Crystal record: RbYTe2 (P-3m1)

This crystal was built from LiYTe2 (P-3m1) by replacing Li by Rb.

How was it computed?
The geometry is from r2SCAN (VASP, 520 eV cutoff) under symmetry constraints. Single-point runs followed with the hybrid HSE06 (VASP).

Computing times, on virtual CPUs of a shared Intel Xeon server
Method | k-points | One run
r2SCAN (VASP) | 7×7×4 | not given
SCAN (GPAW) | 7×7×4 | 94 s on 2 CPUs
HSE06 (VASP) | 4×4×2 | not given
sX-LDA (VASP) | 4×4×2 | not given
One run is the wall time to compute the 4-atom cell from scratch, at fixed geometry with those k-points, plus any analysis of its bands, orbitals and charges, which differs between methods.

Spin-orbit coupling is left out of the gap, though the crystal holds Te. A mobility here is the drift mobility that phonons alone allow, with no impurities, defects or alloy disorder; a Hall mobility can be 0.6 to 2 times that. It is from the Boltzmann equation at the r2SCAN geometry, with bands fitted to a separate HSE06 run and spin–orbit coupling added. The phonons and couplings are PBEsol's, as the program for them takes no meta-GGA. The phonons are adjusted to match the speeds of sound and zone-centre vibrations of r2SCAN (VASP), and PBEsol's permittivity is lowered by a rule tuned to measured ones. In tests with r2SCAN the mobility was 0.7 to 1.2 times the highest measured one for the purest crystals (Si, Ge, GaAs and InP). Across 33 crystals this ratio was typically 1.3, as it was with PBEsol, and between 0.8 and 5 in four cases out of five. A change of under about 10% can be numerical.

Where are the atoms?
The crystal is trigonal, P-3m1 (No. 164), with a = 4.494 Å, c = 8.699 Å. Its sites are Rb 1a (0, 0, 0); Y 1b (0, 0, 1/2); Te 2d (1/3, 2/3, 0.302).

What is known of its stability?
At 0 K, r2SCAN finds no imaginary vibration at the zone centre.

What does the calculation predict?
Property | r2SCAN | HSE06
Band gap (eV) | 1.77 | 2.13
Formation energy (eV/atom) | −1.653 | n/a
Volume per atom (Å³) | 38.04 | n/a
Electron mobility at 300 K (mean over directions), in cm²/(V s) | 23.9 | n/a

In r2SCAN the gap is indirect; the valence edge is mainly Te p; the conduction edge is mainly Y d. Local-orbital PBEsol in the program PySCF disagrees on the band gap, giving 1.14 eV. SG4 typically makes a semiconductor's gap 1.2 eV too narrow. SG4 in the program VASP disagrees on the band gap, giving 1.18 eV.

What has been measured?
A sample of this composition has been made, with a cell that fits P63/mmc (quoted by Azzouz et al., 2019).